Crystal record: LuScTl2Se4 (P2/m)

This crystal was modelled from YScTl2Se4 (P2/m) by replacing Y by Lu.

Method
Structure relaxed by r2SCAN in the program VASP. Also run on that structure: the hybrid HSE06 (VASP). Relaxed separately: PBEsol (VASP).

Computing times, on virtual CPUs of a shared AMD EPYC server
Method | k-points | One run
r2SCAN (VASP) | 4×6×3 | not given
r2SCAN (GPAW) | 4×6×3 | 4.8 min on 6 CPUs
PBEsol (VASP) | 4×6×3 | not given
rSCAN (GPAW) | 4×6×3 | 5 min on 6 CPUs
TASK (GPAW) | 4×6×3 | 3.5 min on 4 CPUs
PBE0 (VASP) | 2×4×2 | not given
HSE06 (VASP) | 2×4×2 | not given
One run is the wall time to compute the 8-atom cell from scratch, at fixed geometry with those k-points, plus any analysis of its bands, orbitals and charges, which differs between methods.

Spin-orbit coupling is left out of the properties listed below, though the crystal holds Tl.

Structure
The crystal is monoclinic (P2/m). Its primitive cell in extended XYZ format, in Å:
8
Lattice="6.973 0 -0.0006 0 4.0264 0 -2.3207 0 7.7371" pbc="T T T"
Sc 2.326 0 3.868
Se 0.049 0 5.408
Se 4.604 0 2.329
Se 1.209 2.013 2.354
Se 3.444 2.013 5.383
Lu -1.16 2.013 3.869
Tl 0 0 0
Tl 3.487 2.013 0

Properties
Property | Method and value
Band gap (eV) | r2SCAN gives 1.02, HSE06 gives 1.23, PBEsol gives 0.50
Formation energy (eV/atom) | r2SCAN gives −1.503, PBEsol gives −1.270
Volume per atom (Å³) | r2SCAN gives 27.15, PBEsol gives 25.92
Bulk modulus (GPa) | r2SCAN gives 47, PBEsol gives 48
Harmonic-mean electron mass (m_e) | r2SCAN gives 1.069
Harmonic-mean hole mass (m_e) | r2SCAN gives 0.26, PBEsol gives 0.21

In r2SCAN the gap is indirect; the valence edge is mainly Se p and Tl s; the conduction edge is mainly Tl p and Se p. PBE0 typically makes a semiconductor's gap 0.5 eV too wide. The hybrid PBE0 in the program VASP disagrees on the band gap, giving 1.82 eV. TASK in the program GPAW disagrees on the band gap, giving 1.69 eV.

Stability
At 0 K, the machine-learned potential PET-OMat-S finds no imaginary vibration in a supercell of 16 atoms.